Trigonal MgTiO3 from first principles

This crystal was derived from ZnTiO3 (R3c) by replacing Zn by Mg.

How was it computed?
The geometry is from PBEsol (VASP, 520 eV cutoff) under symmetry constraints. Single-point runs followed with the hybrid PBE0 (VASP). Values from local-orbital PBE+U (SIESTA; U = 2.5 eV on Ti 3d) follow a separate relaxation.

Computing times, on virtual CPUs of a shared server
Method | k-points | One run
PBEsol (VASP) | 7×7×7 | not given
PBE+U (SIESTA) | 7×7×7 | 51 s on 4 CPUs
mBJ (VASP) | 7×7×7 | not given
PBE0 (VASP) | 4×4×4 | not given
One run is the wall time to compute the 10-atom cell from scratch, at fixed geometry with those k-points, plus any analysis of its bands, orbitals and charges, which differs between methods.

The PBE0 k-mesh misses a band edge, which was reached by a step of 0.10 eV along the PBEsol bands. In PBE+U, the conduction edge lies off the points of symmetry and was only roughly located, which at times puts the electron mass 10% or more off.

Where are the atoms?
The crystal is trigonal (R3c). Its primitive cell in extended XYZ format, in Å:
10
Lattice="2.5342 1.4631 4.5658 -2.5342 1.4631 4.5658 0 -2.9262 4.5658" pbc="T T T"
O 1.646 0.194 6.013
O -0.655 -1.523 6.013
O -0.991 1.329 6.013
O 0.655 1.404 8.295
O 0.888 -1.269 8.295
O -1.543 -0.134 8.295
Ti 0 0 6.838
Ti 0 0 13.686
Mg 0 0 2.924
Mg 0 0 9.773

What does the calculation predict?
Band gap (eV): PBEsol gives 3.42, PBE0 gives 5.78, PBE+U gives 3.45
Formation energy (eV/atom): PBEsol gives −3.057
Volume per atom (Å³): PBEsol gives 10.16, PBE+U gives 10.66
Harmonic-mean electron mass (m_e): PBE+U gives 1.764

In PBEsol the gap is indirect; the valence edge is mainly O p; the conduction edge is mainly Ti d.

What has been measured?
A sample of this composition has been made, with a cell that fits R-3 (Sánchez-Zambrano et al., 2022).

What is known of its stability?
At 0 K, PBEsol finds no imaginary vibration at the zone centre.